Computed properties of AlPTe2Se2 (P1)

This crystal was modelled from AlPS2Se2 (P1) by replacing S by Te.

How was it computed?
The geometry is from HSE06 (our DFT code, 420 eV cutoff). Values from r2SCAN (our DFT code), the machine-learned potential MACE-MPA-0 and MS-PBEl (VASP) follow a separate relaxation.

Computing times, on virtual CPUs of a shared AMD EPYC server
Method | k-points | One run
HSE06 (our DFT code) | 5×5×6 | 63 s on 4 CPUs
r2SCAN (our DFT code) | 5×5×6 | 1.9 min on 1 CPU
MS-PBEl (VASP) | 5×5×6 | not given
r2SCAN+D3(BJ) (GPAW) | 5×5×6 | not given
DD-RSH-CAM (our DFT code) | 3×3×3 | 65 s on 1 CPU
MACE-MPA-0 | n/a | under 1 s on 1 CPU
One run is the wall time to compute the 6-atom cell from scratch, at fixed geometry with those k-points, plus any analysis of its bands, orbitals and charges, which differs between methods. One run of DD-RSH-CAM (our DFT code) leaves out the run for its permittivity.

Spin-orbit coupling is left out of the properties listed below, though the crystal holds Te. The formation energy's elemental references include orthorhombic P. MS-PBEl is a meta-GGA “made simple”, meant for molecules on metals. MS-PBEl typically makes a semiconductor's gap 0.7 eV too narrow.

Where are the atoms?
The crystal is triclinic (P1). Its primitive cell in extended XYZ format, in Å:
6
Lattice="6.1652 -0.0367 -0.1974 -0.0681 6.2007 -0.1944 -3.0733 -3.103 5.0402" pbc="T T T"
Al 6.084 0.103 -0.194
P 0.03 3.137 2.315
Te -1.405 1.707 3.713
Te 4.585 4.437 0.816
Se 1.32 1.73 1.159
Se 1.432 -1.663 3.599

Al has 2 Se at 2.41 to 2.42 and 2 Te at 2.63 to 2.64 Å.

What does the calculation predict?
Property | HSE06 | r2SCAN | MACE-MPA-0 | MS-PBEl
Band gap (eV) | 1.42 | 0.86 | n/a | 1.12
Formation energy (eV/atom) | −0.295 | −0.294 | −0.234 | −0.234
Volume per atom (Å³) | 30.85 | 30.62 | 31.37 | 32.40
Bulk modulus (GPa) | 17 | 18 | 19 | n/a
Harmonic-mean electron mass (m_e) | 0.574 | 0.586 | n/a | 0.704
Shear modulus (GPa) | 11 | 12 | 10 | n/a
Debye temperature from elasticity (K) | 172 | 175 | 160 | n/a
Highest TO phonon at Γ (cm⁻¹) | n/a | n/a | 368 | n/a

In HSE06 the gap is indirect. PBEsol in our DFT code disagrees on the band gap, giving 0.39 eV. The cohesive energies that follow leave out zero-point motion and spin-orbit coupling. Auxiliary-field quantum Monte Carlo (AFQMC, in our DFT code with VASP) gives a cohesive energy of 3.13 ± 0.05 eV/atom at the HSE06 geometry, while PBEsol gives 3.40, r2SCAN gives 3.06, Hartree-Fock gives 1.40 and the RPA on Hartree-Fock's orbitals gives 2.70.

What is known of its stability?
At 0 K, PBEsol in our DFT code finds no imaginary vibration at the zone centre.